Relaxed structures: Zr2MnCoSe2

Biaxial strain was applied to Zr2MnCoSe2 in the (0001) plane. Positive strain is tensile. Indices refer to the conventional cell of the ordered crystal (R3m). On the cubic axes of the simpler crystal in which Mn and Co aren't told apart, (0001) is of the type {111}. The atoms and the rest of the lattice relaxed, so that the only stress is the imposed one.

Zr2MnCoSe2 (R3m), -1% biaxial strain in the (0001) plane, relaxed in PBE (GPAW):
{"group": "R3m", "cell": {"a": 4.119, "c": 20.403}, "sites": [["Co", "3a", 0, 0, 0.1241], ["Mn", "3a", 0, 0, 0.6269], ["Se", "3a", 0, 0, 0.5028], ["Se", "3a", 0, 0, 0.9971], ["Zr", "3a", 0, 0, 0.2503], ["Zr", "3a", 0, 0, 0.7489]]}

Zr2MnCoSe2 (R3m), -2% biaxial strain in the (0001) plane, relaxed in PBE (GPAW):
{"group": "R3m", "cell": {"a": 4.077, "c": 20.632}, "sites": [["Co", "3a", 0, 0, 0.1248], ["Mn", "3a", 0, 0, 0.6272], ["Se", "3a", 0, 0, 0.5028], ["Se", "3a", 0, 0, 0.997], ["Zr", "3a", 0, 0, 0.2499], ["Zr", "3a", 0, 0, 0.7484]]}

Zr2MnCoSe2 (R3m), -3% biaxial strain in the (0001) plane, relaxed in PBE (GPAW):
{"group": "R3m", "cell": {"a": 4.035, "c": 20.898}, "sites": [["Co", "3a", 0, 0, 0.8745], ["Mn", "3a", 0, 0, 0.3724], ["Se", "3a", 0, 0, 0.0032], ["Se", "3a", 0, 0, 0.4973], ["Zr", "3a", 0, 0, 0.2521], ["Zr", "3a", 0, 0, 0.7505]]}

Zr2MnCoSe2 (R3m), -3% biaxial strain in the (0001) plane, other dimensions held, relaxed in PBE (GPAW):
{"group": "R3m", "cell": {"a": 4.035, "c": 20.201}, "sites": [["Co", "3a", 0, 0, 0.8756], ["Mn", "3a", 0, 0, 0.3731], ["Se", "3a", 0, 0, 0.0026], ["Se", "3a", 0, 0, 0.4974], ["Zr", "3a", 0, 0, 0.2512], ["Zr", "3a", 0, 0, 0.7501]]}
